Crystal record: Cr2Ti3CN4 (Immm)

Cr2Ti3CN4 was derived from Cr2Zr3CN4 (Immm; itself made from ZrN by substitution) by replacing Zr by Ti.

How was it computed?
r2SCAN: meta-GGA DFT (VASP), gave the structure
PBEsol: plane-wave DFT (VASP), relaxed for itself
MACE-MPA-0: machine-learned potential, relaxed for itself

Computing times, on virtual CPUs of a shared Intel Xeon server
Method | k-points | One run
r2SCAN (VASP) | 10×10×10 | not given
PBEsol (VASP) | 10×10×10 | not given
MACE-MPA-0 | n/a | under 1 s on 1 CPU
PBEsol+DMFT (w2dynamics) | 12×12×12 | 15 min on 16 CPUs
One run is the wall time to compute the 10-atom cell from scratch, at fixed geometry with those k-points, plus any analysis of its bands, orbitals and charges, which differs between methods. DMFT's k-points and times are for primitive cells, which can have fewer atoms, and one run covers its bands and all the iterations of its loop.

r2SCAN tends to overstate a metal's moments. The formation energy's elemental references include diamond-cubic C. The density of states is a broadened average over interpolated bands, and can be 20% or more from the value at the Fermi level itself. The spins were started parallel, and another order may lie lower.

Where are the atoms?
Orthorhombic, Immm (No. 71), with a = 2.991 Å, b = 4.223 Å, c = 14.871 Å
C 2a (0, 0, 0)
N 4i (0, 0, 0.3992), 4i (0, 0, 0.2008)
Cr 4j (1/2, 0, 0.0997)
Ti 2d (0, 1/2, 0), 4j (0, 1/2, 0.1979)

What does the calculation predict?
Property | r2SCAN | PBEsol | MACE-MPA-0
Formation energy (eV/atom) | −1.329 | −1.228 | −1.158
Spin moment per atom (μB) | 0.46 | 0.39 | n/a
Volume per atom (Å³) | 9.39 | 9.01 | 8.98
Bulk modulus (GPa) | n/a | n/a | 232
Density of states within 0.4 eV of E_F (states/eV per atom) | 0.31 | 0.54 | n/a

It has no band gap in r2SCAN, and the states at the Fermi level are mainly Ti d and Cr d. Dynamical mean-field theory (PBEsol+DMFT in w2dynamics; U = 5.7 eV and J = 0.7 eV on Cr d; U = 4.6 eV and J = 0.57 eV on Ti d; a static U of 6 eV on N p) describes the paramagnet at 600 K. Such results depend on U and J, and some true Mott insulators stay metals. The paramagnet is a bad metal, in which d electrons of Cr scatter too strongly to form quasiparticles, so it has no mass enhancement. It has unscreened d moments of up to 2.1 μB.

What is known of its stability?
At 0 K, MACE-MPA-0 finds no imaginary vibration in a supercell of 80 atoms.